Relaxed structures: Au3SnSb2

In Au3SnSb2, a fraction x of the Sb atoms was replaced by Bi. Every composition used one cell of 12 atoms with 4 of these sites, and the atoms and the lattice relaxed.

Au3SnSb2 (Fmmm), relaxed in LDA (VASP):
{"group": "Fmmm", "cell": {"a": 5.609, "b": 5.615, "c": 16.875}, "sites": [["Au", "4a", 0, 0, 0], ["Au", "8i", 0, 0, 0.3303], ["Sb", "8i", 0, 0, 0.162], ["Sn", "4b", 0, 0, 0.5]]}

Au3SnSb2 (Fmmm), relaxed in r2SCAN-L (VASP):
{"group": "Fmmm", "cell": {"a": 5.735, "b": 5.739, "c": 17.351}, "sites": [["Au", "4a", 0, 0, 0], ["Au", "8i", 0, 0, 0.3297], ["Sb", "8i", 0, 0, 0.1593], ["Sn", "4b", 0, 0, 0.5]]}

Au3SnSb2 (Fmmm), relaxed in r2SCAN+SOC (our DFT code):
{"group": "Fmmm", "cell": {"a": 5.674, "b": 5.675, "c": 17.173}, "sites": [["Au", "4a", 0, 0, 0], ["Au", "8i", 0, 0, 0.3301], ["Sb", "8i", 0, 0, 0.16], ["Sn", "4b", 0, 0, 0.5]]}

Au3SnSb2 (Fmmm), relaxed in HSE06 (our DFT code):
{"group": "Fmmm", "cell": {"a": 5.659, "b": 5.671, "c": 17.385}, "sites": [["Au", "4a", 0, 0, 0], ["Au", "8i", 0, 0, 0.3276], ["Sb", "8i", 0, 0, 0.1565], ["Sn", "4b", 0, 0, 0.5]]}

Au3SnSb2 (Fmmm), relaxed in HISS (our DFT code):
{"group": "Fmmm", "cell": {"a": 5.641, "b": 5.655, "c": 17.383}, "sites": [["Au", "4a", 0, 0, 0], ["Au", "8i", 0, 0, 0.3276], ["Sb", "8i", 0, 0, 0.1556], ["Sn", "4b", 0, 0, 0.5]]}

Au3SnBiSb (Cmcm), unstable to distortion according to a learned potential, relaxed in LDA (VASP):
{"group": "Cmcm", "cell": {"a": 5.69, "b": 16.978, "c": 5.698}, "sites": [["Au", "4c", 0, 0.0881, 0.25], ["Au", "4c", 0, 0.2533, 0.75], ["Au", "4c", 0, 0.42, 0.25], ["Bi", "4c", 0, 0.0857, 0.75], ["Sb", "4c", 0, 0.4144, 0.75], ["Sn", "4c", 0, 0.2543, 0.25]]}

Au3SnBiSb (Cmcm), unstable to distortion according to a learned potential, relaxed in r2SCAN-L (VASP):
{"group": "Cmcm", "cell": {"a": 5.813, "b": 17.48, "c": 5.819}, "sites": [["Au", "4c", 0, 0.0789, 0.25], ["Au", "4c", 0, 0.2463, 0.75], ["Au", "4c", 0, 0.4138, 0.25], ["Bi", "4c", 0, 0.4106, 0.75], ["Sb", "4c", 0, 0.0876, 0.75], ["Sn", "4c", 0, 0.2451, 0.25]]}

Au3SnBiSb (Cmcm), unstable to distortion according to a learned potential, relaxed in r2SCAN+SOC (our DFT code):
{"group": "Cmcm", "cell": {"a": 5.76, "b": 17.297, "c": 5.766}, "sites": [["Au", "4c", 0, 0.0872, 0.25], ["Au", "4c", 0, 0.2544, 0.75], ["Au", "4c", 0, 0.4197, 0.25], ["Bi", "4c", 0, 0.0891, 0.75], ["Sb", "4c", 0, 0.4135, 0.75], ["Sn", "4c", 0, 0.2542, 0.25]]}

Au3SnBiSb (Cmcm), unstable to distortion according to a learned potential, relaxed in HSE06 (our DFT code):
{"group": "Cmcm", "cell": {"a": 5.751, "b": 17.446, "c": 5.769}, "sites": [["Au", "4c", 0, 0.0843, 0.25], ["Au", "4c", 0, 0.2539, 0.75], ["Au", "4c", 0, 0.4242, 0.25], ["Bi", "4c", 0, 0.092, 0.75], ["Sb", "4c", 0, 0.4102, 0.75], ["Sn", "4c", 0, 0.2562, 0.25]]}

Au3SnBiSb (Cmcm), unstable to distortion according to a learned potential, relaxed in HISS (our DFT code) (doubtful: this method may have relaxed the cell to another structure than the given one):
{"group": "Cmcm", "cell": {"a": 5.675, "b": 17.841, "c": 5.718}, "sites": [["Au", "4c", 0, 0.085, 0.25], ["Au", "4c", 0, 0.255, 0.75], ["Au", "4c", 0, 0.4336, 0.25], ["Bi", "4c", 0, 0.0987, 0.75], ["Sb", "4c", 0, 0.4063, 0.75], ["Sn", "4c", 0, 0.2743, 0.25]]}

Au3SnBi2 (started in Fmmm), relaxed in PBEsol (our DFT code):
{"group": "I4/mmm", "cell": {"a": 4.102, "c": 17.236}, "sites": [["Au", "2a", 0, 0, 0], ["Au", "4e", 0, 0, 0.3387], ["Bi", "4e", 0, 0, 0.1679], ["Sn", "2b", 0, 0, 0.5]]}

Au3SnBi2 (Fmmm), relaxed in r2SCAN-L (VASP):
{"group": "Fmmm", "cell": {"a": 5.893, "b": 5.897, "c": 17.55}, "sites": [["Au", "4a", 0, 0, 0], ["Au", "8i", 0, 0, 0.3376], ["Bi", "8i", 0, 0, 0.1659], ["Sn", "4b", 0, 0, 0.5]]}

Au3SnBi2 (Fmmm), relaxed in r2SCAN+SOC (our DFT code):
{"group": "Fmmm", "cell": {"a": 5.842, "b": 5.851, "c": 17.359}, "sites": [["Au", "4a", 0, 0, 0], ["Au", "8i", 0, 0, 0.3395], ["Bi", "8i", 0, 0, 0.1676], ["Sn", "4b", 0, 0, 0.5]]}

Au3SnBi2 (Fmmm), relaxed in HISS (our DFT code):
{"group": "Fmmm", "cell": {"a": 5.826, "b": 5.829, "c": 17.477}, "sites": [["Au", "4a", 0, 0, 0], ["Au", "8i", 0, 0, 0.3344], ["Bi", "8i", 0, 0, 0.1619], ["Sn", "4b", 0, 0, 0.5]]}

Au3SnBi2 (Fmmm), relaxed in LDA (SIESTA):
{"group": "Fmmm", "cell": {"a": 5.764, "b": 5.767, "c": 17.164}, "sites": [["Au", "4a", 0, 0, 0], ["Au", "8i", 0, 0, 0.3411], ["Bi", "8i", 0, 0, 0.1703], ["Sn", "4b", 0, 0, 0.5]]}
